Relaxed structures: GeSiO4

Films of GeSiO4 with (100) faces were cut to different thicknesses. Each has the bulk's composition, and bare surfaces. Indices refer to the conventional cell of the ordered crystal (Pmn21). On the tetragonal axes of the simpler crystal in which Si and Ge aren't told apart, (100) is of the type {001}. The in-plane lattice was held at the bulk's, and all atoms relaxed.

GeSiO4 (Pmn21), relaxed in LDA (Quantum ESPRESSO):
{"group": "Pmn2_1", "cell": {"a": 2.766, "b": 8.574, "c": 4.262}, "sites": [["Ge", "2a", 0, 0.3676, 0.9996], ["O", "2a", 0, 0.0253, 0.696], ["O", "2a", 0, 0.211, 0.3154], ["O", "2a", 0, 0.5313, 0.6962], ["O", "2a", 0, 0.7327, 0.2926], ["Si", "2a", 0, 0.8818, 0.0002]]}

The (100) surface of GeSiO4 (Pmn21), 4.1 Å film, relaxed in LDA (Quantum ESPRESSO):
18
Lattice="8.5736 0 0 0 4.2624 0 0 0 15.7657" pbc="T T F"
O 1.769 2.692 5.533
O 4.242 1.154 6.232
O 6.714 3.489 6.413
O 8.369 0.83 6.578
Si 0.942 1.96 6.576
Ge 5.514 2.309 6.56
Si 7.671 0.01 7.883
Ge 3.668 0.622 7.883
O 1.992 1.198 7.883
O 6.215 1.253 7.883
O 0.32 2.954 7.883
O 4.344 3.192 7.883
O 8.369 0.83 9.188
Si 0.942 1.96 9.189
Ge 5.514 2.309 9.206
O 6.714 3.489 9.353
O 4.242 1.154 9.534
O 1.769 2.692 10.233

The (100) surface of GeSiO4 (Pmn21), 5.5 Å film, relaxed in LDA (Quantum ESPRESSO):
24
Lattice="8.5736 0 0 0 4.2624 0 0 0 17.1486" pbc="T T F"
O 4.287 1.066 5.818
O 0 1.066 5.949
O 2.055 3.13 5.881
O 6.518 3.264 5.881
Ge 3.162 0 6.706
Si 7.552 0.001 6.705
Si 1.021 2.131 6.705
Ge 5.411 2.131 6.706
O 6.525 1.01 7.531
O 2.049 1.121 7.531
O 0 3.197 7.458
O 4.287 3.197 7.595
O 4.287 1.066 9.554
O 2.049 3.141 9.618
O 6.525 3.253 9.618
O 0 1.066 9.691
Ge 3.162 0 10.442
Si 1.022 2.132 10.443
Ge 5.412 2.131 10.442
Si 7.552 4.262 10.443
O 0 3.197 11.2
O 6.518 0.999 11.268
O 2.056 1.132 11.268
O 4.287 3.197 11.331

The (100) surface of GeSiO4 (Pmn21), 6.9 Å film, relaxed in LDA (Quantum ESPRESSO):
30
Lattice="8.5736 0 0 0 4.2624 0 0 0 18.5315" pbc="T T F"
O 4.175 0.902 6.238
O 2.121 3.251 6.329
O 6.69 3.375 6.413
O 8.453 0.975 6.509
Ge 5.435 2.12 6.588
Si 0.999 2.143 6.78
Ge 3.172 4.246 7.722
Si 7.546 0.024 7.802
O 6.279 1.21 7.888
O 1.881 1.326 7.943
O 4.488 2.966 7.858
O 0.202 3.024 7.96
O 4.045 0.81 9.266
O 8.35 0.867 9.266
Si 1.043 2.149 9.266
Ge 5.391 2.124 9.266
O 2.315 3.39 9.266
O 6.724 3.471 9.266
O 6.279 1.21 10.643
O 1.881 1.326 10.588
O 0.202 3.024 10.571
Si 7.546 0.024 10.729
O 4.488 2.966 10.673
Ge 3.172 4.246 10.81
Si 0.999 2.143 11.751
Ge 5.435 2.12 11.944
O 8.453 0.975 12.023
O 6.69 3.375 12.118
O 2.121 3.251 12.202
O 4.175 0.902 12.294

The (100) surface of GeSiO4 (Pmn21), 8.3 Å film, relaxed in LDA (Quantum ESPRESSO):
36
Lattice="8.5736 0 0 0 4.2624 0 0 0 19.9143" pbc="T T F"
O 4.175 0.911 6.221
O 2.118 3.232 6.332
O 6.682 3.379 6.399
O 8.462 0.976 6.504
Ge 5.432 2.123 6.643
Si 1.002 2.136 6.851
Ge 3.168 4.245 7.608
Si 7.543 0.017 7.712
O 6.294 1.219 7.909
O 4.488 2.976 7.885
O 1.88 1.305 7.983
O 0.192 3.027 7.986
O 4.052 0.821 9.175
O 8.357 0.872 9.246
O 2.305 3.372 9.209
O 6.722 3.476 9.21
Si 1.036 2.148 9.417
Ge 5.396 2.125 9.379
Si 7.538 0.017 10.498
Ge 3.177 4.256 10.535
O 6.268 1.241 10.705
O 1.852 1.345 10.705
O 0.217 3.003 10.668
O 4.522 2.953 10.74
O 8.382 0.896 11.928
O 6.693 3.436 11.932
O 4.086 0.845 12.029
O 2.28 3.35 12.006
Si 1.031 2.148 12.203
Ge 5.406 2.114 12.306
Si 7.572 0.004 13.063
Ge 3.142 4.254 13.271
O 0.111 3.107 13.41
O 1.892 1.248 13.515
O 6.455 1.1 13.582
O 4.398 3.043 13.693
